Relaxed structures: SnGe6Pb

In SnGe6Pb, one Ge atom in 24 (site 4 of 6) was replaced by Ga, In or Bi. All runs used one cell of 32 atoms, in which the atoms and the lattice relaxed.

Ga substituting for Ge (site 4 of 6) in SnGe6Pb (P3m1), 1 in 24, relaxed in LDA (GPAW):
{"group": "P3m1", "cell": {"a": 8.275, "c": 13.729}, "sites": [["Ga", "1a", 0, 0, 0.6392], ["Ge", "1b", "1/3", "2/3", 0.4109], ["Ge", "1b", "1/3", "2/3", 0.5895], ["Ge", "1b", "1/3", "2/3", 0.9001], ["Ge", "1c", "2/3", "1/3", 0.1762], ["Ge", "1c", "2/3", "1/3", 0.3535], ["Ge", "3d", 0.1665, 0.333, 0.3559], ["Ge", "3d", 0.1671, 0.3343, 0.1771], ["Ge", "3d", 0.329, 0.1645, 0.5883], ["Ge", "3d", 0.3302, 0.1651, 0.903], ["Ge", "3d", 0.3356, 0.1678, 0.4106], ["Ge", "3d", 0.5023, 0.0046, 0.639], ["Pb", "1b", "1/3", "2/3", 0.0943], ["Pb", "3d", 0.3333, 0.1666, 0.0962], ["Sn", "1a", 0, 0, 0.8294], ["Sn", "3d", 0.5013, 0.0025, 0.8322]]}

In substituting for Ge (site 4 of 6) in SnGe6Pb (P3m1), 1 in 24, relaxed in LDA (GPAW):
{"group": "P3m1", "cell": {"a": 8.315, "c": 13.776}, "sites": [["Ge", "1b", "1/3", "2/3", 0.4104], ["Ge", "1b", "1/3", "2/3", 0.5887], ["Ge", "1b", "1/3", "2/3", 0.8998], ["Ge", "1c", "2/3", "1/3", 0.1757], ["Ge", "1c", "2/3", "1/3", 0.3512], ["Ge", "3d", 0.1666, 0.3332, 0.3555], ["Ge", "3d", 0.1673, 0.3345, 0.1768], ["Ge", "3d", 0.3336, 0.1668, 0.9047], ["Ge", "3d", 0.3375, 0.1687, 0.4089], ["Ge", "3d", 0.3398, 0.1699, 0.5856], ["Ge", "3d", 0.5025, 0.0051, 0.6389], ["In", "1a", 0, 0, 0.6408], ["Pb", "1b", "1/3", "2/3", 0.0943], ["Pb", "3d", 0.3341, 0.1671, 0.0974], ["Sn", "1a", 0, 0, 0.8389], ["Sn", "3d", 0.5012, 0.0025, 0.8323]]}

Bi substituting for Ge (site 4 of 6) in SnGe6Pb (P3m1), 1 in 24, relaxed in LDA (GPAW):
{"group": "P3m1", "cell": {"a": 8.37, "c": 13.795}, "sites": [["Bi", "1a", 0, 0, 0.6411], ["Ge", "1b", "1/3", "2/3", 0.4081], ["Ge", "1b", "1/3", "2/3", 0.5855], ["Ge", "1b", "1/3", "2/3", 0.9033], ["Ge", "1c", "2/3", "1/3", 0.1729], ["Ge", "1c", "2/3", "1/3", 0.3499], ["Ge", "3d", 0.0018, 0.5009, 0.6427], ["Ge", "3d", 0.1669, 0.3339, 0.1744], ["Ge", "3d", 0.1672, 0.3344, 0.3535], ["Ge", "3d", 0.3361, 0.1681, 0.4051], ["Ge", "3d", 0.339, 0.1695, 0.9057], ["Ge", "3d", 0.3616, 0.1808, 0.5814], ["Pb", "1b", "1/3", "2/3", 0.0977], ["Pb", "3d", 0.3335, 0.1668, 0.0992], ["Sn", "1a", 0, 0, 0.8505], ["Sn", "3d", 0.0006, 0.5003, 0.8349]]}
